Relaxed structures: In3AlN2As2

Films of In3AlN2As2 with (010) faces were cut to different thicknesses. Each has the bulk's composition, and bare surfaces. Indices refer to the conventional cell of the ordered crystal (Cm). The in-plane lattice was held at the bulk's, and all atoms relaxed.

The (010) surface of In3AlN2As2 (Cm), 3.6 Å film, relaxed in r2SCAN:
16
Lattice="12.7704 -0.0059 0 -0.107 6.71 0 0 0 14.822" pbc="T T F"
As 5.352 0.936 5.534
As 8.689 5.68 5.934
Al 6.317 5.75 6.544
In 3.238 0.835 6.994
N 2.079 5.768 6.984
In 6.61 2.587 7.061
N 5.469 4.352 7.249
In 9.833 0.911 7.271
N 11.908 0.994 7.573
In 3.395 4.268 7.551
N 8.518 2.41 7.838
In 9.57 4.187 7.828
In 0.171 5.945 7.761
Al -0.014 2.398 8.278
As 2.358 2.328 8.888
As 11.684 4.288 9.288

The (010) surface of In3AlN2As2 (Cm), 3.6 Å film, relaxed in PBEsol:
16
Lattice="12.7496 0 0 -0.1037 6.706 0 0 0 14.822" pbc="T T F"
As 5.339 0.939 5.54
As 8.675 5.685 5.915
Al 6.31 5.752 6.571
In 3.243 0.839 7.022
N 2.084 5.77 6.986
In 6.602 2.587 7.064
In 9.813 0.909 7.268
N 5.459 4.343 7.27
N 11.885 0.99 7.552
In 3.386 4.262 7.554
N 8.511 2.417 7.836
In 9.566 4.192 7.8
In 0.175 5.94 7.758
Al -0.013 2.399 8.251
As 2.352 2.332 8.907
As 11.662 4.292 9.282

The (010) surface of In3AlN2As2 (Cm), 5.5 Å film, relaxed in r2SCAN:
24
Lattice="12.7704 -0.0059 0 -0.107 6.71 0 0 0 16.6441" pbc="T T F"
As 5.843 1.319 5.901
As 8.408 5.152 6.014
N 2.287 5.895 6.543
In 3.373 1.021 6.564
In 9.781 0.632 6.738
In 0.232 6.047 6.673
N 11.841 1.007 6.763
Al 6.228 5.809 6.867
N 8.857 1.903 8.322
Al 12.337 1.887 8.322
In 6.66 2.021 8.322
As 2.106 2.478 8.322
In 9.251 4.087 8.322
As 11.86 4.279 8.322
In 3.114 4.916 8.322
N 5.366 5.114 8.322
Al 6.228 5.809 9.777
In 9.781 0.632 9.906
N 11.841 1.007 9.881
In 0.232 6.047 9.971
In 3.373 1.021 10.08
N 2.287 5.895 10.102
As 8.408 5.152 10.63
As 5.843 1.319 10.744

The (010) surface of In3AlN2As2 (Cm), 5.5 Å film, relaxed in PBEsol:
24
Lattice="12.7496 0 0 -0.1037 6.706 0 0 0 16.6441" pbc="T T F"
As 5.845 1.324 5.901
As 8.4 5.136 6.007
N 2.296 5.9 6.533
In 3.381 1.03 6.589
N 11.811 1.016 6.745
In 0.246 6.064 6.69
In 9.757 0.613 6.752
Al 6.221 5.805 6.876
N 8.848 1.904 8.322
Al 12.291 1.886 8.322
In 6.646 2.021 8.322
As 2.086 2.491 8.322
In 9.231 4.09 8.322
As 11.848 4.292 8.322
In 3.108 4.926 8.322
N 5.348 5.085 8.322
Al 6.221 5.805 9.768
In 9.757 0.613 9.892
N 11.811 1.016 9.899
In 0.246 6.064 9.954
In 3.381 1.03 10.056
N 2.296 5.9 10.111
As 8.4 5.136 10.637
As 5.845 1.324 10.743

The (010) surface of In3AlN2As2 (Cm), 7.3 Å film, relaxed in r2SCAN:
32
Lattice="12.7704 -0.0059 0 -0.107 6.71 0 0 0 18.4661" pbc="T T F"
As 5.826 1.155 5.761
As 8.526 5.374 5.897
In 3.428 0.887 6.544
N 2.278 5.798 6.595
Al 6.348 5.771 6.901
In 0.254 6.103 6.9
In 9.7 0.777 6.993
N 11.778 0.962 7.165
In 6.485 2.454 7.99
In 9.406 4.257 8.095
In 3.112 4.709 8.22
N 5.549 4.658 8.158
N 8.729 2.213 8.299
As 2.139 2.266 8.28
As 11.956 4.317 8.428
Al 12.433 1.93 8.559
Al 5.994 5.288 9.908
As 5.624 0.965 10.038
In 9.551 1.351 10.246
N 2.291 5.571 10.167
As 8.471 5.618 10.186
N 11.987 1.3 10.308
In 3.075 0.905 10.371
In 0.047 5.812 10.477
N 5.34 4.32 11.301
In 3.262 4.135 11.473
Al 0.016 2.418 11.565
In 6.692 2.745 11.566
N 8.717 2.44 11.872
In 9.76 4.239 11.922
As 2.194 2.022 12.569
As 12.158 4.507 12.705

The (010) surface of In3AlN2As2 (Cm), 7.3 Å film, relaxed in PBEsol:
32
Lattice="12.7496 0 0 -0.1037 6.706 0 0 0 18.4661" pbc="T T F"
As 5.831 1.16 5.769
As 8.506 5.375 5.899
In 3.443 0.889 6.581
N 2.288 5.797 6.602
Al 6.344 5.787 6.948
In 0.27 6.104 6.927
In 9.674 0.765 7.01
N 11.753 0.965 7.134
In 6.479 2.464 7.99
In 9.394 4.263 8.097
N 5.518 4.638 8.168
In 3.116 4.71 8.232
N 8.718 2.223 8.297
As 2.124 2.271 8.291
As 11.945 4.318 8.441
Al 12.396 1.917 8.551
Al 5.97 5.27 9.915
As 5.622 0.965 10.025
In 9.543 1.358 10.235
N 2.291 5.576 10.169
As 8.447 5.624 10.175
N 11.944 1.285 10.299
In 3.071 0.91 10.369
In 0.052 5.817 10.476
N 5.327 4.318 11.332
Al 0.021 2.434 11.518
In 6.696 2.751 11.539
In 3.248 4.118 11.456
N 8.714 2.444 11.864
In 9.766 4.242 11.885
As 2.183 2.022 12.567
As 12.153 4.513 12.697

The (010) surface of In3AlN2As2 (Cm), 9.1 Å film, relaxed in r2SCAN:
40
Lattice="12.7704 -0.0059 0 -0.107 6.71 0 0 0 20.2882" pbc="T T F"
As 5.915 1.165 5.884
As 8.385 5.296 5.904
In 3.476 0.932 6.511
N 2.357 5.831 6.596
In 0.316 6.121 6.728
In 9.719 0.672 6.921
N 11.791 0.933 7.028
Al 6.332 5.787 7.126
In 9.423 4.181 8.024
As 2.098 2.383 8.101
In 6.534 2.484 8.092
As 11.974 4.26 8.133
N 8.781 2.124 8.276
In 3.13 4.789 8.318
N 5.513 4.716 8.427
Al 12.417 1.888 8.461
In 3.079 1.098 10.144
As 5.677 1.113 10.144
N 11.951 1.181 10.144
In 9.547 1.261 10.144
Al 6.056 5.353 10.144
As 8.522 5.449 10.144
N 2.306 5.738 10.144
In 0.024 5.764 10.144
Al 12.417 1.888 11.827
N 5.513 4.716 11.861
N 8.781 2.124 12.012
In 3.13 4.789 11.97
As 2.098 2.383 12.187
In 6.534 2.484 12.197
As 11.974 4.26 12.155
In 9.423 4.181 12.264
Al 6.332 5.787 13.162
N 11.791 0.933 13.261
In 9.719 0.672 13.368
In 0.316 6.121 13.56
N 2.357 5.831 13.693
In 3.476 0.932 13.777
As 5.915 1.165 14.404
As 8.385 5.296 14.384

The (010) surface of In3AlN2As2 (Cm), 9.1 Å film, relaxed in PBEsol:
40
Lattice="12.7496 0 0 -0.1037 6.706 0 0 0 20.2882" pbc="T T F"
As 5.935 1.164 5.899
As 8.367 5.298 5.909
In 3.501 0.931 6.546
N 2.369 5.832 6.6
In 0.337 6.145 6.757
In 9.692 0.663 6.945
N 11.763 0.947 7.01
Al 6.34 5.797 7.179
In 9.415 4.188 8.028
As 2.08 2.39 8.096
In 6.522 2.489 8.104
As 11.972 4.265 8.131
N 8.768 2.137 8.282
In 3.126 4.79 8.327
N 5.487 4.683 8.433
Al 12.38 1.881 8.468
In 3.058 1.106 10.144
As 5.657 1.092 10.144
N 11.907 1.168 10.144
In 9.528 1.271 10.144
Al 6.029 5.323 10.144
As 8.501 5.458 10.144
N 2.299 5.742 10.144
In 0.028 5.761 10.144
Al 12.38 1.881 11.82
N 5.487 4.683 11.855
N 8.768 2.137 12.006
In 3.126 4.79 11.961
As 2.08 2.39 12.192
In 6.522 2.489 12.184
As 11.972 4.265 12.158
In 9.415 4.188 12.26
Al 6.34 5.797 13.109
In 9.692 0.663 13.343
N 11.763 0.947 13.278
In 0.337 6.145 13.531
In 3.501 0.931 13.742
N 2.369 5.832 13.688
As 5.935 1.164 14.389
As 8.367 5.298 14.379
